Computed properties of CoNiGe4 (P4/nmm)

CoNiGe4 was derived from CoNiSi4 (P4/nmm; itself made from NiSi2 by substitution) by replacing Si by Ge.

Structure relaxed by PBE in the program VASP. Also run on that structure: r2SCAN (VASP). Relaxed separately: the machine-learned potential MACE-MPA-0.

Computing times, on virtual CPUs of a shared server
Method | k-points | One run
PBE (VASP) | 9×9×3 | 2.4 min on 4 CPUs
r2SCAN (VASP) | 9×9×3 | 6.8 min on 4 CPUs
MACE-MPA-0 | n/a | under 1 s on 1 CPU
One run is the wall time to compute the 12-atom cell from scratch, at fixed geometry with those k-points, plus any analysis of its bands, orbitals and charges, which differs between methods.

The density of states is a broadened average over interpolated bands, and can be 20% or more from the value at the Fermi level itself. The properties listed below are for a state with no moment on Co or Ni.

Property | PBE | MACE-MPA-0 | r2SCAN
Formation energy (eV/atom) | −0.158 | −0.165 | n/a
Volume per atom (Å³) | 15.50 | 15.57 | n/a
Bulk modulus (GPa) | n/a | 122 | n/a
Density of states within 0.4 eV of E_F (states/eV per atom) | 0.42 | n/a | 0.37

It has no band gap in PBE.

At 0 K, MACE-MPA-0 finds no imaginary vibration in a supercell of 48 atoms.

The crystal is tetragonal (P4/nmm). Its primitive cell in POSCAR format:
CoNiGe4
1.0
4.0395 0 0
0 4.0395 0
0 0 11.4023
Ge Co Ni
8 2 2
Direct
0 0 0.7537
0 0 0
0.5 0.5 0
0.5 0.5 0.2463
0 0 0.2463
0 0 0.5
0.5 0.5 0.5
0.5 0.5 0.7537
0 0.5 0.8741
0.5 0 0.1259
0.5 0 0.6247
0 0.5 0.3753